Relaxed structures: Nb4WCr3N4

One point defect at a time was put into Nb4WCr3N4: N vacancy (site 3 of 3); Cr vacancy (14-fold site); Nb vacancy (site 2 of 3). The perfect cell has 24 atoms. Its lattice was held, and the atoms relaxed.

A neutral N vacancy (site 3 of 3) in Nb4WCr3N4 (Amm2), 24-atom cell, relaxed in r2SCAN:
23
Lattice="0 6.0604 0 6.0683 0 0 3.0342 -3.0302 -7.4736" pbc="T T T"
N 3.034 -1.51 -6.439
N 6.069 -1.51 -6.439
N 3.034 1.51 -6.439
N 6.069 1.51 -6.439
Nb 4.551 0 -6.156
Nb 7.585 0 -6.218
Nb 4.551 3.03 -6.202
Nb 7.585 3.03 -6.162
Cr 3.038 -1.571 -4.414
Cr 6.064 -1.571 -4.414
Cr 3.038 1.571 -4.414
Cr 6.064 1.571 -4.414
W 1.517 0 -3.141
W 4.551 0 -3.116
Cr 1.517 3.03 -3.091
Cr 4.551 3.03 -3.137
Nb 3.04 1.54 -1.254
Nb 6.062 1.54 -1.254
Nb 3.04 4.52 -1.254
Nb 6.062 4.52 -1.254
N 1.517 0 -1.005
N 4.551 0 -0.964
N 1.517 3.03 -1.022

A neutral N vacancy (site 3 of 3) in Nb4WCr3N4 (Amm2), 24-atom cell, relaxed in PBEsol:
23
Lattice="0 6.0348 0 6.0458 0 0 3.0229 -3.0174 -7.3979" pbc="T T T"
N 3.021 -1.504 -6.363
N 6.047 -1.504 -6.363
N 3.021 1.504 -6.363
N 6.047 1.504 -6.363
Nb 7.557 0 -6.173
Nb 4.534 3.017 -6.165
Nb 4.534 0 -6.124
Nb 7.557 3.017 -6.126
Cr 3.028 -1.569 -4.371
Cr 6.04 -1.569 -4.371
Cr 3.028 1.569 -4.371
Cr 6.04 1.569 -4.371
W 1.511 0 -3.112
W 4.534 0 -3.082
Cr 1.511 3.017 -3.055
Cr 4.534 3.017 -3.111
Nb 3.029 1.532 -1.221
Nb 6.04 1.532 -1.221
Nb 3.029 4.503 -1.221
Nb 6.04 4.503 -1.221
N 1.511 0 -0.998
N 4.534 0 -0.957
N 1.511 3.017 -1.023

A neutral Cr vacancy (14-fold site) in Nb4WCr3N4 (Amm2), 24-atom cell, relaxed in r2SCAN:
23
Lattice="0 6.0604 0 6.0683 0 0 3.0342 -3.0302 -7.4736" pbc="T T T"
N 3.04 -1.515 -6.442
N 6.062 -1.515 -6.442
N 3.04 1.515 -6.442
N 6.062 1.515 -6.442
Nb 7.585 0 -6.165
Nb 4.551 3.03 -6.158
Nb 7.585 3.03 -6.161
Nb 4.551 0 -6.146
Cr 3.011 -1.568 -4.408
Cr 6.092 -1.568 -4.408
Cr 3.011 1.568 -4.408
Cr 6.092 1.568 -4.408
W 1.517 0 -3.128
W 4.551 0 -3.138
Cr 1.517 3.03 -3.12
Nb 3.052 1.552 -1.309
Nb 6.05 1.552 -1.309
Nb 3.052 4.509 -1.309
Nb 6.05 4.509 -1.309
N 1.517 3.03 -1.058
N 1.517 0 -0.96
N 4.551 0 -0.983
N 4.551 3.03 -0.947

A neutral Cr vacancy (14-fold site) in Nb4WCr3N4 (Amm2), 24-atom cell, relaxed in PBEsol:
23
Lattice="0 6.0348 0 6.0458 0 0 3.0229 -3.0174 -7.3979" pbc="T T T"
N 3.026 -1.508 -6.364
N 6.043 -1.508 -6.364
N 3.026 1.508 -6.364
N 6.043 1.508 -6.364
Nb 4.534 0 -6.116
Nb 7.557 0 -6.115
Nb 4.534 3.017 -6.138
Nb 7.557 3.017 -6.126
Cr 3.01 -1.574 -4.367
Cr 6.058 -1.574 -4.367
Cr 3.01 1.574 -4.367
Cr 6.058 1.574 -4.367
W 1.511 0 -3.093
W 4.534 0 -3.106
Cr 1.511 3.017 -3.086
Nb 3.044 1.548 -1.27
Nb 6.025 1.548 -1.27
Nb 3.044 4.487 -1.27
Nb 6.025 4.487 -1.27
N 1.511 3.017 -1.059
N 1.511 0 -0.956
N 4.534 0 -0.979
N 4.534 3.017 -0.951

A neutral Nb vacancy (site 2 of 3) in Nb4WCr3N4 (Amm2), 24-atom cell, relaxed in r2SCAN:
23
Lattice="0 6.0604 0 6.0683 0 0 3.0342 -3.0302 -7.4736" pbc="T T T"
N 3.074 -1.548 -6.436
N 6.028 -1.548 -6.436
N 3.074 1.548 -6.436
N 6.028 1.548 -6.436
Nb 4.551 0 -6.18
Nb 7.585 3.03 -6.186
Nb 4.551 3.03 -6.109
Cr 3.022 -1.571 -4.42
Cr 6.081 -1.571 -4.42
Cr 3.022 1.571 -4.42
Cr 6.081 1.571 -4.42
Cr 4.551 3.03 -3.16
W 1.517 0 -3.136
W 4.551 0 -3.146
Cr 1.517 3.03 -3.116
Nb 3.063 1.561 -1.219
Nb 6.039 1.561 -1.219
Nb 3.063 4.499 -1.219
Nb 6.039 4.499 -1.219
N 4.551 3.03 -1.117
N 1.517 0 -1.013
N 4.551 0 -0.988
N 1.517 3.03 -1.045

A neutral Nb vacancy (site 2 of 3) in Nb4WCr3N4 (Amm2), 24-atom cell, relaxed in PBEsol:
23
Lattice="0 6.0348 0 6.0458 0 0 3.0229 -3.0174 -7.3979" pbc="T T T"
N 3.044 -1.525 -6.359
N 6.025 -1.525 -6.359
N 3.044 1.525 -6.359
N 6.025 1.525 -6.359
Nb 7.557 3.017 -6.154
Nb 4.534 0 -6.147
Nb 4.534 3.017 -6.083
Cr 3.009 -1.565 -4.382
Cr 6.06 -1.565 -4.382
Cr 3.009 1.565 -4.382
Cr 6.06 1.565 -4.382
W 1.511 0 -3.096
W 4.534 0 -3.115
Cr 1.511 3.017 -3.089
Cr 4.534 3.017 -3.134
Nb 3.046 1.552 -1.182
Nb 6.022 1.552 -1.182
Nb 3.046 4.483 -1.182
Nb 6.022 4.483 -1.182
N 4.534 3.017 -1.12
N 1.511 0 -0.987
N 4.534 0 -0.985
N 1.511 3.017 -1.049
